Relaxed structures: VO

The outermost plane of O on both faces of a (11-20) film of VO was replaced by S or Se. The film has 14 atoms in its cell. They relaxed, at the in-plane lattice that an earlier step gave it.

A (11-20) film of VO, about 9 Å thick, spin-polarized, relaxed in PBEsol (our DFT code) (doubtful):
14
Lattice="4.1673 0.0014 0 -0.8555 3.1195 0 0 0 20.8799" pbc="T T F"
O 1.656 1.56 6.497
V -0.428 1.56 6.675
V 2.084 0.001 7.719
O 0 0 7.816
V -0.428 1.56 9.096
O 1.656 1.56 9.135
O 0 0 10.44
V 2.084 0.001 10.44
O 1.656 1.56 11.745
V -0.428 1.56 11.784
O 0 0 13.064
V 2.084 0.001 13.161
V -0.428 1.56 14.204
O 1.656 1.56 14.383

A (11-20) film of VO, about 9 Å thick, spin-polarized, relaxed in r2SCAN (VASP) (doubtful):
14
Lattice="4.1673 0.0014 0 -0.8555 3.1195 0 0 0 20.8799" pbc="T T F"
V -0.428 1.56 5.988
O 1.656 1.56 6.236
O 0 0 7.518
V 2.084 0.001 7.505
V -0.428 1.56 8.907
O 1.656 1.56 9.025
O 0 0 10.44
V 2.084 0.001 10.44
O 1.656 1.56 11.855
V -0.428 1.56 11.973
O 0 0 13.362
V 2.084 0.001 13.375
O 1.656 1.56 14.644
V -0.428 1.56 14.892

A (11-20) film of VO, about 9 Å thick, with S for the outermost O, relaxed in PBEsol (our DFT code):
14
Lattice="4.1673 0.0014 0 -0.8555 3.1195 0 0 0 20.8866" pbc="T T F"
S 1.656 1.56 5.835
V -0.428 1.56 6.709
V 2.084 0.001 7.711
O 0 0 7.834
V -0.428 1.56 9.141
O 1.656 1.56 9.129
O 0 0 10.443
V 2.084 0.001 10.443
V -0.428 1.56 11.746
O 1.656 1.56 11.758
O 0 0 13.052
V 2.084 0.001 13.176
V -0.428 1.56 14.177
S 1.656 1.56 15.051

A (11-20) film of VO, about 9 Å thick, with S for the outermost O, relaxed in r2SCAN (VASP):
14
Lattice="4.1673 0.0014 0 -0.8555 3.1195 0 0 0 20.8866" pbc="T T F"
S 1.656 1.56 5.747
V -0.428 1.56 6.67
V 2.084 0.001 7.655
O 0 0 7.794
V -0.428 1.56 9.125
O 1.656 1.56 9.098
O 0 0 10.443
V 2.084 0.001 10.443
V -0.428 1.56 11.762
O 1.656 1.56 11.788
O 0 0 13.093
V 2.084 0.001 13.231
V -0.428 1.56 14.216
S 1.656 1.56 15.14

A (11-20) film of VO, about 9 Å thick, with Se for the outermost O, spin-polarized, relaxed in PBEsol (our DFT code):
14
Lattice="4.1673 0.0014 0 -0.8555 3.1195 0 0 0 20.8866" pbc="T T F"
Se 1.656 1.56 5.587
V -0.428 1.56 6.72
V 2.084 0.001 7.706
O 0 0 7.832
V -0.428 1.56 9.14
O 1.656 1.56 9.122
O 0 0 10.443
V 2.084 0.001 10.443
V -0.428 1.56 11.746
O 1.656 1.56 11.765
O 0 0 13.055
V 2.084 0.001 13.181
V -0.428 1.56 14.166
Se 1.656 1.56 15.3
